Relaxed structures: Ca3Sr

Films of Ca3Sr with (111) faces were cut to different thicknesses. Each has the bulk's composition, and bare surfaces. The in-plane lattice was held at the bulk's, and all atoms relaxed.

Ca3Sr (Pm-3m), relaxed in LDA (SIESTA):
{"group": "Pm-3m", "cell": {"a": 5.413}, "sites": [["Ca", "3d", 0, 0, 0.5], ["Sr", "1b", 0.5, 0.5, 0.5]]}

The (111) surface of Ca3Sr (Pm-3m), 6.4 Å film, relaxed in r2SCAN (VASP):
8
Lattice="8.0732 0 0 -4.0366 6.9916 0 0 0 16.2186" pbc="T T F"
Sr 0 4.661 6.378
Ca 2.019 1.166 6.599
Ca 6.054 1.166 6.599
Ca 4.037 4.66 6.599
Ca 4.037 0.001 9.62
Ca 2.019 3.495 9.62
Ca 6.054 3.495 9.62
Sr 0 0 9.84

The (111) surface of Ca3Sr (Pm-3m), 6.4 Å film, relaxed in PBEsol (GPAW):
8
Lattice="7.8814 0 0 -3.9407 6.8255 0 0 0 16.2186" pbc="T T F"
Sr 0 4.55 6.435
Ca 1.97 1.137 6.633
Ca 5.911 1.137 6.633
Ca 3.941 4.551 6.633
Ca 3.941 0 9.586
Ca -1.97 3.413 9.586
Ca 1.97 3.413 9.586
Sr 0 0 9.783

The (111) surface of Ca3Sr (Pm-3m), 6.4 Å film, relaxed in LDA (SIESTA):
8
Lattice="7.6548 0 0 -3.8274 6.6293 0 0 0 16.2186" pbc="T T F"
Sr 0 4.42 6.52
Ca 1.913 1.104 6.703
Ca 5.742 1.104 6.703
Ca 3.827 4.421 6.703
Ca -1.913 3.315 9.516
Ca 1.913 3.315 9.516
Ca 0 6.628 9.516
Sr 0 0 9.698

The (111) surface of Ca3Sr (Pm-3m), 9.7 Å film, relaxed in r2SCAN (VASP):
12
Lattice="8.0732 0 0 -4.0366 6.9916 0 0 0 19.4372" pbc="T T F"
Sr 0 4.661 6.402
Ca 2.041 1.179 6.524
Ca 6.032 1.179 6.524
Ca 4.037 4.634 6.524
Sr 0 0 9.719
Ca 4.037 0 9.719
Ca -2.018 3.496 9.719
Ca 2.018 3.496 9.719
Ca 0 2.357 12.914
Ca -1.995 5.813 12.914
Ca 1.995 5.813 12.914
Sr 4.037 2.331 13.035

The (111) surface of Ca3Sr (Pm-3m), 9.7 Å film, relaxed in PBEsol (GPAW):
12
Lattice="7.8814 0 0 -3.9407 6.8255 0 0 0 19.4372" pbc="T T F"
Sr 0 4.55 6.503
Ca 1.989 1.149 6.606
Ca 5.892 1.149 6.606
Ca 3.941 4.528 6.606
Sr 0 0 9.719
Ca 3.941 0 9.719
Ca -1.97 3.413 9.719
Ca 1.97 3.413 9.719
Ca 0 2.297 12.831
Ca -1.951 5.677 12.831
Ca 1.951 5.677 12.831
Sr 3.941 2.275 12.935

The (111) surface of Ca3Sr (Pm-3m), 9.7 Å film, relaxed in LDA (SIESTA):
12
Lattice="7.6548 0 0 -3.8274 6.6293 0 0 0 19.4372" pbc="T T F"
Ca 1.927 1.112 6.737
Ca 5.728 1.112 6.737
Sr 0 4.42 6.657
Ca 3.827 4.405 6.737
Sr 0 0 9.719
Ca 3.827 0 9.719
Ca -1.914 3.315 9.719
Ca 1.914 3.315 9.719
Ca 0 2.225 12.7
Ca -1.901 5.517 12.7
Ca 1.901 5.517 12.7
Sr 3.827 2.21 12.78

The (111) surface of Ca3Sr (Pm-3m), 12.9 Å film, relaxed in r2SCAN (VASP):
16
Lattice="8.0732 0 0 -4.0366 6.9916 0 0 0 22.6558" pbc="T T F"
Sr 0 4.661 6.312
Ca 2.041 1.178 6.491
Ca 6.033 1.178 6.491
Ca 4.037 4.635 6.491
Sr 0 0 9.717
Ca -2.004 3.504 9.656
Ca 2.004 3.504 9.656
Ca 0 6.975 9.656
Sr 4.037 2.331 12.939
Ca 0 2.347 13
Ca -2.004 5.818 13
Ca 2.004 5.818 13
Ca 1.996 1.152 16.165
Ca 6.077 1.152 16.165
Ca 4.037 4.687 16.165
Sr 0 4.661 16.343

The (111) surface of Ca3Sr (Pm-3m), 12.9 Å film, relaxed in PBEsol (GPAW):
16
Lattice="7.8814 0 0 -3.9407 6.8255 0 0 0 22.6558" pbc="T T F"
Sr 0 4.55 6.445
Ca 1.988 1.148 6.608
Ca 5.893 1.148 6.608
Ca 3.941 4.53 6.608
Ca -1.956 3.421 9.699
Ca 1.956 3.421 9.699
Ca 0 6.809 9.699
Sr 0 0 9.753
Sr 3.941 2.275 12.903
Ca 0 2.291 12.957
Ca -1.956 5.68 12.957
Ca 1.956 5.68 12.957
Ca 1.953 1.127 16.048
Ca 5.929 1.127 16.048
Ca 3.941 4.571 16.048
Sr 0 4.55 16.211

The (111) surface of Ca3Sr (Pm-3m), 12.9 Å film, relaxed in LDA (SIESTA):
16
Lattice="7.6548 0 0 -3.8274 6.6293 0 0 0 22.6558" pbc="T T F"
Sr 0 4.42 6.667
Ca 1.926 1.112 6.795
Ca 5.729 1.112 6.795
Ca 3.827 4.405 6.795
Sr 0 0 9.809
Ca -1.902 3.321 9.759
Ca 1.902 3.321 9.759
Ca 0 6.616 9.759
Sr 3.827 2.21 12.847
Ca 0 2.223 12.896
Ca -1.902 5.518 12.896
Ca 1.902 5.518 12.896
Ca 1.901 1.098 15.86
Ca 5.754 1.098 15.86
Ca 3.827 4.434 15.86
Sr 0 4.42 15.989
